Relaxed structures: Fe3Ni

One point defect at a time was put into Fe3Ni: Ni vacancy; Fe vacancy (next to 4 Fe and 4 Ni). The perfect cell has 32 atoms. Its lattice was held, and the atoms relaxed.

A neutral Ni vacancy in Fe3Ni (Fm-3m), 32-atom cell, spin-polarized, relaxed in PBEsol (VASP):
{"group": "Fm-3m", "cell": {"a": 11.241}, "sites": [["Fe", "8c", 0.25, 0.25, 0.25], ["Fe", "24e", 0, 0, 0.2529], ["Fe", "32f", 0.1197, 0.1197, 0.1197], ["Fe", "32f", 0.1259, 0.1259, 0.3741], ["Ni", "4b", 0, 0, 0.5], ["Ni", "24d", 0, 0.25, 0.25]]}

A neutral Fe vacancy (next to 4 Fe and 4 Ni) in Fe3Ni (Fm-3m), 32-atom cell, spin-polarized, relaxed in PBEsol (VASP):
{"group": "F-43m", "cell": {"a": 11.241}, "sites": [["Fe", "4b", 0, 0, 0.5], ["Fe", "4c", 0.25, 0.25, 0.25], ["Fe", "4d", 0.25, 0.25, 0.75], ["Fe", "16e", 0.1218, 0.1218, 0.1218], ["Fe", "16e", 0.125, 0.125, 0.625], ["Fe", "24f", 0, 0, 0.2499], ["Fe", "24g", 0.001, 0.25, 0.25], ["Ni", "16e", 0.1231, 0.1231, 0.8769], ["Ni", "16e", 0.1248, 0.1248, 0.3752]]}
